Computed properties of Ru5Pt3 (Pmm2)

The starting structure is that of Ru (P6_3/mmc), with 3/8 of the Ru replaced by Pt in one ordered arrangement.

Structure relaxed by PBE in a DFT program. Relaxed separately: the machine-learned potential PET-OMAD-S.

Computing times, on virtual CPUs of a shared Intel Xeon (Granite Rapids) server
Method | k-points | One run
PBE | 15×9×4 | 4.7 min on 1 CPU
PET-OMAD-S | n/a | under 1 s on 1 CPU
One run is the wall time to compute the 8-atom cell from scratch, at fixed geometry with those k-points, plus any analysis of its bands, orbitals and charges, which differs between methods.

The density of states is a broadened average over interpolated bands, and can be 20% or more from the value at the Fermi level itself. The k-mesh alone can make changes of about 3% in the density of states, so its trend here is hardly resolved.

Orthorhombic, Pmm2 (No. 25), with a = 2.755 Å, b = 4.385 Å, c = 9.586 Å
Ru 1d (1/2, 1/2, 0.830), 1b (0, 1/2, 0.591), 1c (1/2, 0, 0.670), 1b (0, 1/2, 0.078), 1c (1/2, 0, 0.162)
Pt 1a (0, 0, 0.916), 1d (1/2, 1/2, 0.328), 1a (0, 0, 0.424)

Formation energy (eV/atom): PBE gives 0.054, PET-OMAD-S gives 0.062
Volume per atom (Å³): PBE gives 14.47, PET-OMAD-S gives 13.93
Bulk modulus (GPa): PBE gives 285, PET-OMAD-S gives 302
Density of states at E_F (states/eV per atom): PBE gives 1.20
Shear modulus (GPa): PBE gives 117, PET-OMAD-S gives 135
Highest phonon at Γ (cm⁻¹): PBE gives 216, PET-OMAD-S gives 226

It has no band gap in PBE, and the states at the Fermi level are mainly Ru d and Pt d.

At 0 K, PBE finds no imaginary vibration at the zone centre. In PBE it is unstable against its elements.